Relaxed structures: Ga3AlO6

One point defect at a time was put into Ga3AlO6: O vacancy (site 1 of 2); Al vacancy; Ga-on-Al antisite. The perfect cell has 40 atoms. Its lattice was held, and the atoms relaxed.

A neutral Al vacancy in Ga3AlO6 (R3), 40-atom cell, spin-polarized, relaxed in r2SCAN:
{"group": "R3", "cell": {"a": 9.858, "c": 13.325}, "sites": [["Al", "9b", 0.001, 0.4986, 0.1502], ["Ga", "3a", 0, 0, 0.3352], ["Ga", "3a", 0, 0, 0.6433], ["Ga", "3a", 0, 0, 0.8541], ["Ga", "9b", 0.0031, 0.5003, 0.6403], ["Ga", "9b", 0.0068, 0.5085, 0.8564], ["Ga", "9b", 0.0073, 0.5072, 0.3581], ["O", "9b", 0.0017, 0.3509, 0.2451], ["O", "9b", 0.0102, 0.6724, 0.0885], ["O", "9b", 0.0187, 0.836, 0.581], ["O", "9b", 0.0207, 0.2041, 0.0803], ["O", "9b", 0.1574, 0.0087, 0.7508], ["O", "9b", 0.1598, 0.4846, 0.0831], ["O", "9b", 0.161, 0.157, 0.2539], ["O", "9b", 0.1704, 0.6872, 0.5849]]}

A neutral Ga-on-Al antisite in Ga3AlO6 (R3), 40-atom cell, relaxed in r2SCAN:
{"group": "R3", "cell": {"a": 9.858, "c": 13.325}, "sites": [["Al", "9b", 0.1665, 0.3334, 0.4827], ["Ga", "3a", 0, 0, 0.1458], ["Ga", "3a", 0, 0, 0.3581], ["Ga", "3a", 0, 0, 0.6451], ["Ga", "3a", 0, 0, 0.8548], ["Ga", "9b", 0.0024, 0.502, 0.3577], ["Ga", "9b", 0.1661, 0.3334, 0.9778], ["Ga", "9b", 0.1674, 0.8324, 0.1881], ["O", "9b", 0.0145, 0.6751, 0.0844], ["O", "9b", 0.0156, 0.1813, 0.082], ["O", "9b", 0.018, 0.3349, 0.5802], ["O", "9b", 0.0189, 0.8361, 0.5811], ["O", "9b", 0.1521, 0.1521, 0.2496], ["O", "9b", 0.1581, 0.0075, 0.7501], ["O", "9b", 0.1605, 0.4858, 0.0838], ["O", "9b", 0.1651, 0.6831, 0.5812]]}

A neutral Ga-on-Al antisite in Ga3AlO6 (R3), 40-atom cell, relaxed in PBEsol:
{"group": "R3", "cell": {"a": 9.888, "c": 13.335}, "sites": [["Al", "9b", 0.1665, 0.3334, 0.4827], ["Ga", "3a", 0, 0, 0.1455], ["Ga", "3a", 0, 0, 0.3585], ["Ga", "3a", 0, 0, 0.6449], ["Ga", "3a", 0, 0, 0.8551], ["Ga", "9b", 0.0024, 0.502, 0.3582], ["Ga", "9b", 0.1662, 0.3334, 0.9776], ["Ga", "9b", 0.1675, 0.8324, 0.1884], ["O", "9b", 0.0001, 0.8483, 0.2497], ["O", "9b", 0.0149, 0.6754, 0.0842], ["O", "9b", 0.016, 0.1817, 0.082], ["O", "9b", 0.0185, 0.335, 0.5802], ["O", "9b", 0.0193, 0.8362, 0.5809], ["O", "9b", 0.1579, 0.0076, 0.75], ["O", "9b", 0.1603, 0.4854, 0.0837], ["O", "9b", 0.165, 0.6834, 0.5811]]}
